Relaxed structures: Ni3Sn

One point defect at a time was put into Ni3Sn: Ni vacancy (site 1 of 2); Ni vacancy (site 2 of 2); Sn vacancy. The perfect cell has 32 atoms. Its lattice was held, and the atoms relaxed.

A neutral Ni vacancy (site 1 of 2) in Ni3Sn (Pmmn), 32-atom cell, relaxed in PBEsol:
31
Lattice="-4.2065 -5.2565 -4.4929 4.2065 5.2565 -4.4929 4.2065 -5.2565 -4.4929" pbc="T T T"
Sn 4.191 -5.267 -10.471
Ni 4.21 -2.639 -10.35
Ni 2.103 -6.617 -9.75
Ni 2.103 -3.919 -9.737
Ni 2.103 -1.3 -9.744
Ni 0.007 -9.21 -8.243
Ni 0.005 -6.564 -8.214
Ni -0.006 -3.956 -8.224
Ni 4.212 -3.956 -8.224
Ni 0.017 -1.305 -8.221
Ni 4.19 -1.305 -8.221
Ni 2.103 -5.247 -7.654
Sn 6.31 -2.581 -7.613
Ni 2.103 0.026 -7.625
Ni 6.31 0.009 -7.642
Sn 2.103 -2.619 -7.499
Sn 2.103 -7.857 -7.431
Sn 0.087 -5.296 -5.951
Sn 4.12 -5.296 -5.951
Sn 4.222 -0.011 -5.978
Ni -0.015 -2.637 -5.873
Ni 4.222 -2.637 -5.873
Ni 4.203 2.617 -5.857
Ni -2.103 -3.925 -5.275
Ni 2.103 1.267 -5.256
Ni 2.103 -3.878 -5.245
Ni 2.103 -1.319 -5.235
Ni -0.007 -3.954 -3.75
Ni -0.005 -1.308 -3.721
Ni 2.103 0.013 -3.086
Sn 2.103 -2.62 -2.996

A neutral Ni vacancy (site 2 of 2) in Ni3Sn (Pmmn), 32-atom cell, relaxed in PBEsol:
{"group": "Imm2", "cell": {"a": 8.413, "b": 10.513, "c": 8.986}, "sites": [["Ni", "2a", 0, 0, 0.152], ["Ni", "2a", 0, 0, 0.6541], ["Ni", "2b", 0, 0.5, 0.1532], ["Ni", "4d", 0, 0.1243, 0.4176], ["Ni", "4d", 0, 0.1268, 0.9148], ["Ni", "4d", 0, 0.3729, 0.9204], ["Ni", "4d", 0, 0.3732, 0.4163], ["Ni", "8e", 0.2484, 0.1251, 0.0829], ["Ni", "8e", 0.2489, 0.1234, 0.5836], ["Ni", "8e", 0.2491, 0.2516, 0.8466], ["Sn", "4c", 0.2449, 0.5, 0.8305], ["Sn", "4c", 0.2491, 0.5, 0.3354], ["Sn", "4d", 0, 0.2495, 0.168], ["Sn", "4d", 0, 0.2563, 0.6648]]}
